Relaxed structures: Co2Pd3Ni4

Films of Co2Pd3Ni4 were cut with (001) or (110) faces. Each has the bulk's composition, and bare surfaces. Indices refer to the conventional cell of the ordered crystal (C2/m). The in-plane lattice was held at the bulk's, and all atoms relaxed.

Co2Pd3Ni4 (C2/m), spin-polarized, relaxed in r2SCAN:
{"group": "C2/m", "cell": {"a": 10.944, "b": 3.631, "c": 5.792, "beta": 107.52}, "sites": [["Co", "4i", 0.2266, 0, 0.3341], ["Ni", "4i", 0.1218, 0, 0.6734], ["Ni", "4i", 0.1746, 0.5, 0.9982], ["Pd", "2a", 0, 0, 0], ["Pd", "4i", 0.0614, 0.5, 0.3405]]}

The (001) surface of Co2Pd3Ni4 (C2/m), 11.0 Å film, spin-polarized, relaxed in r2SCAN:
18
Lattice="3.6301 0 0 -1.8151 5.4721 0 0 0 22.2451" pbc="T T F"
Pd 1.815 1.807 6.367
Co 0 3.699 6.638
Ni 1.815 5.313 6.672
Pd 0 1.772 8.315
Ni 1.815 3.661 8.381
Ni 0 5.347 8.383
Pd 1.815 1.705 10.23
Ni 0 3.674 10.179
Co 1.815 5.358 10.202
Pd 1.815 3.598 12.015
Co 0 5.418 12.044
Ni 0 1.629 12.066
Ni 1.815 1.643 13.864
Pd 0 3.531 13.93
Ni 1.815 5.429 13.862
Co 0 1.604 15.607
Ni 0 5.463 15.574
Pd 1.815 3.496 15.879

The (110) surface of Co2Pd3Ni4 (C2/m), 10.2 Å film, spin-polarized, relaxed in r2SCAN:
27
Lattice="5.7924 -0.0059 0 -1.642 5.5265 0 0 0 22.8103" pbc="T T F"
Pd 3.902 0.021 6.502
Ni -1.094 4.476 7.055
Co 1.126 3.513 7.352
Ni 3.457 2.407 7.598
Pd 0.03 1.303 7.779
Ni 2.256 0.054 8.412
Co 2.958 4.532 8.733
Ni -0.617 3.52 9.144
Pd 1.758 2.392 9.478
Pd 4.048 1.214 9.854
Ni 0.583 0.118 10.287
Co 1.205 4.645 10.649
Ni 3.477 3.617 10.993
Pd -0.002 2.42 11.405
Ni 2.31 1.217 11.817
Co 4.583 0.189 12.162
Ni -0.588 4.722 12.523
Pd 1.74 3.621 12.956
Pd 4.03 2.442 13.332
Ni 0.612 1.32 13.666
Co 2.83 0.302 14.077
Ni 3.531 4.78 14.398
Pd -0.034 3.537 15.032
Ni 2.331 2.427 15.212
Co 4.662 1.321 15.458
Ni 1.089 0.364 15.755
Pd 1.886 4.813 16.308

The (110) surface of Co2Pd3Ni4 (C2/m), 10.2 Å film, spin-polarized, relaxed in PBEsol:
27
Lattice="5.7774 0 0 -1.6322 5.4579 0 0 0 22.8103" pbc="T T F"
Pd 2.29 5.453 6.537
Ni -1.09 4.374 7.077
Co 1.15 3.464 7.405
Ni 3.431 2.345 7.624
Pd 0.048 1.269 7.813
Ni 2.254 0.051 8.431
Co 2.935 4.439 8.748
Ni -0.595 3.461 9.15
Pd 1.756 2.351 9.515
Pd 4.054 1.193 9.865
Ni 0.58 0.103 10.293
Co 1.199 4.599 10.656
Ni 3.467 3.577 11.001
Pd 0 2.391 11.405
Ni 2.31 1.205 11.809
Co 4.579 0.182 12.155
Ni -0.58 4.678 12.517
Pd 1.724 3.589 12.945
Pd 4.021 2.43 13.295
Ni 0.595 1.321 13.66
Co 2.842 0.342 14.062
Ni 3.524 4.73 14.379
Pd -0.048 3.513 14.997
Ni 2.347 2.437 15.186
Co 4.628 1.317 15.405
Ni 1.09 0.407 15.733
Pd 1.855 4.786 16.274
